Relaxed structures: Mg3Pb4S7

A uniaxial stress strained Mg3Pb4S7 along [0001]. Positive strain is tensile. Indices refer to the conventional cell of the ordered crystal (R-3m). On the cubic axes of the simpler crystal in which Mg and Pb aren't told apart, [0001] is of the type <111>. The atoms and the rest of the lattice relaxed, so that the only stress is the imposed one.

Mg3Pb4S7 (R-3m), +0.75% uniaxial strain along [0001], relaxed in r2SCAN:
{"group": "R-3m", "cell": {"a": 3.951, "c": 70.603}, "sites": [["Mg", "3b", 0, 0, 0.5], ["Mg", "6c", 0, 0, 0.208], ["Pb", "6c", 0, 0, 0.0786], ["Pb", "6c", 0, 0, 0.3595], ["S", "3a", 0, 0, 0], ["S", "6c", 0, 0, 0.146], ["S", "6c", 0, 0, 0.2809], ["S", "6c", 0, 0, 0.4389]]}

Mg3Pb4S7 (R-3m), +0.75% uniaxial strain along [0001], relaxed in PBEsol:
{"group": "R-3m", "cell": {"a": 3.92, "c": 69.825}, "sites": [["Mg", "3b", 0, 0, 0.5], ["Mg", "6c", 0, 0, 0.2082], ["Pb", "6c", 0, 0, 0.0784], ["Pb", "6c", 0, 0, 0.3595], ["S", "3a", 0, 0, 0], ["S", "6c", 0, 0, 0.146], ["S", "6c", 0, 0, 0.281], ["S", "6c", 0, 0, 0.4387]]}

Mg3Pb4S7 (R-3m), +1.5% uniaxial strain along [0001], relaxed in r2SCAN:
{"group": "R-3m", "cell": {"a": 3.942, "c": 71.128}, "sites": [["Mg", "3b", 0, 0, 0.5], ["Mg", "6c", 0, 0, 0.208], ["Pb", "6c", 0, 0, 0.0786], ["Pb", "6c", 0, 0, 0.3595], ["S", "3a", 0, 0, 0], ["S", "6c", 0, 0, 0.146], ["S", "6c", 0, 0, 0.2809], ["S", "6c", 0, 0, 0.4389]]}

Mg3Pb4S7 (R-3m), +1.5% uniaxial strain along [0001], relaxed in PBEsol:
{"group": "R-3m", "cell": {"a": 3.91, "c": 70.344}, "sites": [["Mg", "3b", 0, 0, 0.5], ["Mg", "6c", 0, 0, 0.2082], ["Pb", "6c", 0, 0, 0.0784], ["Pb", "6c", 0, 0, 0.3595], ["S", "3a", 0, 0, 0], ["S", "6c", 0, 0, 0.146], ["S", "6c", 0, 0, 0.281], ["S", "6c", 0, 0, 0.4387]]}

Mg3Pb4S7 (R-3m), +2.25% uniaxial strain along [0001], relaxed in r2SCAN:
{"group": "R-3m", "cell": {"a": 3.933, "c": 71.654}, "sites": [["Mg", "3b", 0, 0, 0.5], ["Mg", "6c", 0, 0, 0.208], ["Pb", "6c", 0, 0, 0.0786], ["Pb", "6c", 0, 0, 0.3595], ["S", "3a", 0, 0, 0], ["S", "6c", 0, 0, 0.1461], ["S", "6c", 0, 0, 0.2809], ["S", "6c", 0, 0, 0.4389]]}

Mg3Pb4S7 (R-3m), +2.25% uniaxial strain along [0001], relaxed in PBEsol:
{"group": "R-3m", "cell": {"a": 3.9, "c": 70.864}, "sites": [["Mg", "3b", 0, 0, 0.5], ["Mg", "6c", 0, 0, 0.2082], ["Pb", "6c", 0, 0, 0.0784], ["Pb", "6c", 0, 0, 0.3595], ["S", "3a", 0, 0, 0], ["S", "6c", 0, 0, 0.146], ["S", "6c", 0, 0, 0.281], ["S", "6c", 0, 0, 0.4387]]}

Mg3Pb4S7 (R-3m), +2.25% uniaxial strain along [0001], other dimensions held, relaxed in r2SCAN:
{"group": "R-3m", "cell": {"a": 3.961, "c": 71.654}, "sites": [["Mg", "3b", 0, 0, 0.5], ["Mg", "6c", 0, 0, 0.2081], ["Pb", "6c", 0, 0, 0.0785], ["Pb", "6c", 0, 0, 0.3595], ["S", "3a", 0, 0, 0], ["S", "6c", 0, 0, 0.146], ["S", "6c", 0, 0, 0.281], ["S", "6c", 0, 0, 0.4388]]}

Mg3Pb4S7 (R-3m), +2.25% uniaxial strain along [0001], other dimensions held, relaxed in PBEsol:
{"group": "R-3m", "cell": {"a": 3.931, "c": 70.864}, "sites": [["Mg", "3b", 0, 0, 0.5], ["Mg", "6c", 0, 0, 0.2083], ["Pb", "6c", 0, 0, 0.0783], ["Pb", "6c", 0, 0, 0.3594], ["S", "3a", 0, 0, 0], ["S", "6c", 0, 0, 0.1459], ["S", "6c", 0, 0, 0.2811], ["S", "6c", 0, 0, 0.4386]]}
